Relaxed structures: CsLaSeTe

In CsLaSeTe, every Cs atom was replaced by K or Rb. Each began in the structure of CsLaSeTe, and the atoms and the lattice relaxed within its symmetry.

CsLaSeTe (R3m), relaxed in LDA (GPAW):
{"group": "R3m", "cell": {"a": 4.501, "c": 25.184}, "sites": [["Cs", "3a", 0, 0, 0.9996], ["La", "3a", 0, 0, 0.5087], ["Se", "3a", 0, 0, 0.2343], ["Te", "3a", 0, 0, 0.7696]]}

CsLaSeTe (R3m), relaxed in LC-ωPBE (VASP):
{"group": "R3m", "cell": {"a": 4.547, "c": 26.05}, "sites": [["Cs", "3a", 0, 0, 0.9999], ["La", "3a", 0, 0, 0.5083], ["Se", "3a", 0, 0, 0.2337], ["Te", "3a", 0, 0, 0.7704]]}

KLaSeTe (R3m), relaxed in LDA (GPAW):
{"group": "R3m", "cell": {"a": 4.458, "c": 22.916}, "sites": [["K", "3a", 0, 0, 0.9991], ["La", "3a", 0, 0, 0.5093], ["Se", "3a", 0, 0, 0.2416], ["Te", "3a", 0, 0, 0.7622]]}

RbLaSeTe (R3m), relaxed in PBEsol (VASP):
{"group": "R3m", "cell": {"a": 4.53, "c": 24.403}, "sites": [["La", "3a", 0, 0, 0.5089], ["Rb", "3a", 0, 0, 0.9994], ["Se", "3a", 0, 0, 0.237], ["Te", "3a", 0, 0, 0.7668]]}

RbLaSeTe (R3m), relaxed in LDA (GPAW):
{"group": "R3m", "cell": {"a": 4.484, "c": 23.943}, "sites": [["La", "3a", 0, 0, 0.509], ["Rb", "3a", 0, 0, 0.9993], ["Se", "3a", 0, 0, 0.238], ["Te", "3a", 0, 0, 0.7659]]}

RbLaSeTe (R3m), relaxed in HSE06 (VASP):
{"group": "R3m", "cell": {"a": 4.583, "c": 24.77}, "sites": [["La", "3a", 0, 0, 0.5087], ["Rb", "3a", 0, 0, 0.9996], ["Se", "3a", 0, 0, 0.2366], ["Te", "3a", 0, 0, 0.7672]]}

RbLaSeTe (R3m), relaxed in LC-ωPBE (VASP):
{"group": "R3m", "cell": {"a": 4.533, "c": 24.846}, "sites": [["La", "3a", 0, 0, 0.4915], ["Rb", "3a", 0, 0, 0.0004], ["Se", "3a", 0, 0, 0.7629], ["Te", "3a", 0, 0, 0.2331]]}

RbLaSeTe (R3m), held on the lattice of CsLaSeTe, relaxed in r2SCAN (VASP):
{"group": "R3m", "cell": {"a": 4.616, "c": 26.013}, "sites": [["La", "3a", 0, 0, 0.4915], ["Rb", "3a", 0, 0, 0.0002], ["Se", "3a", 0, 0, 0.7651], ["Te", "3a", 0, 0, 0.231]]}

RbLaSeTe (R3m), held on the lattice of CsLaSeTe, relaxed in PBEsol (VASP):
{"group": "R3m", "cell": {"a": 4.549, "c": 25.55}, "sites": [["La", "3a", 0, 0, 0.4914], ["Rb", "3a", 0, 0, 0], ["Se", "3a", 0, 0, 0.765], ["Te", "3a", 0, 0, 0.2314]]}

RbLaSeTe (R3m), held on the lattice of CsLaSeTe, relaxed in LDA (GPAW):
{"group": "R3m", "cell": {"a": 4.5, "c": 25.185}, "sites": [["La", "3a", 0, 0, 0.4913], ["Rb", "3a", 0, 0, 0.0003], ["Se", "3a", 0, 0, 0.764], ["Te", "3a", 0, 0, 0.2322]]}

RbLaSeTe (R3m), held on the lattice of CsLaSeTe, relaxed in HSE06 (VASP):
{"group": "R3m", "cell": {"a": 4.608, "c": 25.935}, "sites": [["La", "3a", 0, 0, 0.4916], ["Rb", "3a", 0, 0, 0.9998], ["Se", "3a", 0, 0, 0.7655], ["Te", "3a", 0, 0, 0.2309]]}
